Monoclinic FeCuPd8Pt from first principles

This crystal was modelled from Fe2Pd8Ni (C2/m) by replacing Ni by Pt, then replacing 50% of the Fe by Cu in an ordered pattern.

How was it computed?
The geometry is from r2SCAN (VASP, 500 eV cutoff) under symmetry constraints. Values from PBEsol (VASP) follow a separate relaxation.

Computing times, on virtual CPUs of a shared Intel Xeon server
Method | k-points | One run
r2SCAN (VASP) | 8×8×5 | not given
r2SCAN (GPAW) | 8×8×5 | 53 min on 8 CPUs
PBEsol (VASP) | 8×8×5 | not given
MS1 (VASP) | 8×8×5 | not given
One run is the wall time to compute the 11-atom cell from scratch, at fixed geometry with those k-points, plus any analysis of its bands, orbitals and charges, which differs between methods.

r2SCAN tends to overstate a metal's moments. The density of states is a broadened average over interpolated bands, and can be 20% or more from the value at the Fermi level itself. The spins were started parallel, and another order may lie lower.

What does the calculation predict?
Property | Method and value
Formation energy (eV/atom) | r2SCAN gives −0.103, PBEsol gives −0.063
Spin moment per atom (μB) | r2SCAN gives 0.54, PBEsol gives 0.46
Volume per atom (Å³) | r2SCAN gives 14.53, PBEsol gives 14.11
Density of states within 0.4 eV of E_F (states/eV per atom) | r2SCAN gives 0.94, PBEsol gives 1.12

It has no band gap in r2SCAN, and the states at the Fermi level are mainly Pd d.

What is known of its stability?
At 0 K, the machine-learned potential MACE-MPA-0 finds no imaginary vibration in a supercell of 22 atoms. Its r2SCAN energy of mixing from Fe2Pd8Pt and Cu2Pd8Pt in the C2/m structure is −8 meV/atom.

Where are the atoms?
{"space_group": "Cm (No. 8)", "abc_angstrom": [13.866, 3.903, 6.149], "angles": [90, 106.2, 90], "sites": [["Cu", "2a", 0.7261, 0, 0.6418], ["Fe", "2a", 0.2739, 0, 0.3605], ["Pt", "2a", 0.9993, 0, 0.998], ["Pd", "2a", 0.9012, 0, 0.5371], ["Pd", "2a", 0.0982, 0, 0.4602], ["Pd", "2a", 0.8178, 0, 0.0862], ["Pd", "2a", 0.1827, 0, 0.9178], ["Pd", "2a", 0.6443, 0, 0.2006], ["Pd", "2a", 0.3564, 0, 0.7978], ["Pd", "2a", 0.5473, 0, 0.7295], ["Pd", "2a", 0.453, 0, 0.2704]]}